Monoclinic GaAl2AsSb2 from first principles

The starting structure is that of AlSb (F-43m), with 1/3 of the Al replaced by Ga and 1/3 of the Sb replaced by As in one ordered arrangement.

PBEsol: plane-wave DFT (our DFT code), gave the structure
G0W0@LDA: many-body GW (ABINIT), at the PBEsol geometry
r2SCAN+SOC: meta-GGA DFT (our DFT code), relaxed for itself

Computing times, on virtual CPUs of a shared Intel Xeon (Granite Rapids) server
Method | k-points | One run
PBEsol (our DFT code) | 7×7×5 | 1.8 min on 1 CPU
r2SCAN+SOC (our DFT code) | 7×7×5 | 3.3 min on 4 CPUs
HSE06@PBE (GPAW) | 4×4×3 | not given
G0W0@LDA (ABINIT) | 3×3×2 | not given
One run is the wall time to compute the 6-atom cell from scratch, at fixed geometry with those k-points, plus any analysis of its bands, orbitals and charges, which differs between methods.

The G0W0@LDA k-mesh misses a band edge, which was reached by a step of 0.30 eV along the PBEsol bands. The hardness isn't simulated, but is estimated as 0.151 times the shear modulus, by Teter's empirical rule. In tests on known covalent crystals, that was typically within 20% of the measured hardness, and at times 50% off. It leaves out the hardening of real samples by alloying, dopants and other defects. In PBEsol, the conduction edge lies off the points of symmetry and was only roughly located, which at times puts the electron mass 10% or more off.

The crystal is monoclinic (Cm). Its primitive cell in fractional coordinates:
a, b, c = 7.326, 7.326, 5.975 Å; α, β, γ = 114.04°, 114.04°, 33.58°
Al 0.9907 0.9907 0.003
Al 0.3334 0.3334 0.3098
Ga 0.6755 0.6755 0.6864
As 0.8327 0.8327 0.0848
Sb 0.4994 0.4994 0.7473
Sb 0.1682 0.1682 0.4187

At 0 K, PBEsol finds no imaginary vibration at the zone centre.

Property | Method and value
Band gap (eV) | PBEsol gives 0.75, G0W0@LDA gives 1.25, r2SCAN+SOC gives 0.97
Formation energy (eV/atom) | PBEsol gives −0.198, r2SCAN+SOC gives −0.344
Volume per atom (Å³) | PBEsol gives 26.75, r2SCAN+SOC gives 26.96
Bulk modulus (GPa) | PBEsol gives 58
Vickers hardness estimate (GPa) | PBEsol gives 4.9
Harmonic-mean electron mass (m_e) | PBEsol gives 0.181, r2SCAN+SOC gives 0.200

In PBEsol the gap is indirect; the valence edge is mainly Sb p.